Relaxed structures: Sc3CAs

In Sc3CAs, every Sc atom was replaced by Er or Lu. Each began in the structure of Sc3CAs, and the atoms and the lattice relaxed within its symmetry.

Sc3CAs (Cmcm), relaxed in PBEsol (our DFT code):
{"group": "Cmcm", "cell": {"a": 3.525, "b": 11.045, "c": 8.614}, "sites": [["As", "4c", 0, 0.2503, 0.25], ["C", "4a", 0, 0, 0], ["Sc", "4c", 0, 0.0593, 0.75], ["Sc", "8f", 0, 0.3718, 0.5509]]}

Sc3CAs (Cmcm), relaxed in BEEF-vdW (VASP):
{"group": "Cmcm", "cell": {"a": 3.568, "b": 11.231, "c": 8.7}, "sites": [["As", "4c", 0, 0.2511, 0.25], ["C", "4a", 0, 0, 0], ["Sc", "4c", 0, 0.0583, 0.75], ["Sc", "8f", 0, 0.3732, 0.552]]}

Sc3CAs (Cmcm), relaxed in r2SCAN+SOC (our DFT code):
{"group": "Cmcm", "cell": {"a": 3.567, "b": 11.221, "c": 8.657}, "sites": [["As", "4c", 0, 0.251, 0.25], ["C", "4a", 0, 0, 0], ["Sc", "4c", 0, 0.0591, 0.75], ["Sc", "8f", 0, 0.3737, 0.553]]}

Sc3CAs (Cmcm), relaxed in HSE06 (our DFT code):
{"group": "Cmcm", "cell": {"a": 3.563, "b": 11.208, "c": 8.649}, "sites": [["As", "4c", 0, 0.2502, 0.25], ["C", "4a", 0, 0, 0], ["Sc", "4c", 0, 0.0577, 0.75], ["Sc", "8f", 0, 0.3743, 0.5531]]}

Lu3CAs (Cmcm), relaxed in PBEsol (our DFT code):
{"group": "Cmcm", "cell": {"a": 3.671, "b": 11.548, "c": 9.028}, "sites": [["As", "4c", 0, 0.2516, 0.25], ["C", "4a", 0, 0, 0], ["Lu", "4c", 0, 0.0614, 0.75], ["Lu", "8f", 0, 0.3709, 0.5537]]}

Lu3CAs (Cmcm), relaxed in BEEF-vdW (VASP):
{"group": "Cmcm", "cell": {"a": 3.731, "b": 11.806, "c": 9.18}, "sites": [["As", "4c", 0, 0.2525, 0.25], ["C", "4a", 0, 0, 0], ["Lu", "4c", 0, 0.06, 0.75], ["Lu", "8f", 0, 0.3724, 0.5552]]}

Lu3CAs (Cmcm), relaxed in r2SCAN+SOC (our DFT code):
{"group": "Cmcm", "cell": {"a": 3.707, "b": 11.704, "c": 9.072}, "sites": [["As", "4c", 0, 0.2519, 0.25], ["C", "4a", 0, 0, 0], ["Lu", "4c", 0, 0.0611, 0.75], ["Lu", "8f", 0, 0.3727, 0.5554]]}

Lu3CAs (Cmcm), relaxed in HSE06 (our DFT code):
{"group": "Cmcm", "cell": {"a": 3.733, "b": 11.812, "c": 9.143}, "sites": [["As", "4c", 0, 0.2513, 0.25], ["C", "4a", 0, 0, 0], ["Lu", "4c", 0, 0.0608, 0.75], ["Lu", "8f", 0, 0.3737, 0.556]]}

Lu3CAs (Cmcm), held on the lattice of Sc3CAs, relaxed in r2SCAN (our DFT code):
{"group": "Cmcm", "cell": {"a": 3.566, "b": 11.223, "c": 8.656}, "sites": [["As", "4c", 0, 0.2507, 0.25], ["C", "4a", 0, 0, 0], ["Lu", "4c", 0, 0.0624, 0.75], ["Lu", "8f", 0, 0.3689, 0.553]]}

Lu3CAs (Cmcm), held on the lattice of Sc3CAs, relaxed in PBEsol (our DFT code):
{"group": "Cmcm", "cell": {"a": 3.525, "b": 11.045, "c": 8.614}, "sites": [["As", "4c", 0, 0.2503, 0.25], ["C", "4a", 0, 0, 0], ["Lu", "4c", 0, 0.0614, 0.75], ["Lu", "8f", 0, 0.3672, 0.5517]]}

Lu3CAs (Cmcm), held on the lattice of Sc3CAs, relaxed in BEEF-vdW (VASP):
{"group": "Cmcm", "cell": {"a": 3.568, "b": 11.232, "c": 8.7}, "sites": [["As", "4c", 0, 0.2506, 0.25], ["C", "4a", 0, 0, 0], ["Lu", "4c", 0, 0.0615, 0.75], ["Lu", "8f", 0, 0.3681, 0.5523]]}

Lu3CAs (Cmcm), held on the lattice of Sc3CAs, relaxed in r2SCAN+SOC (our DFT code):
{"group": "Cmcm", "cell": {"a": 3.567, "b": 11.22, "c": 8.658}, "sites": [["As", "4c", 0, 0.2507, 0.25], ["C", "4a", 0, 0, 0], ["Lu", "4c", 0, 0.0621, 0.75], ["Lu", "8f", 0, 0.3688, 0.5529]]}

Lu3CAs (Cmcm), held on the lattice of Sc3CAs, relaxed in HSE06 (our DFT code):
{"group": "Cmcm", "cell": {"a": 3.563, "b": 11.21, "c": 8.647}, "sites": [["As", "4c", 0, 0.2504, 0.25], ["C", "4a", 0, 0, 0], ["Lu", "4c", 0, 0.0625, 0.75], ["Lu", "8f", 0, 0.3689, 0.5531]]}
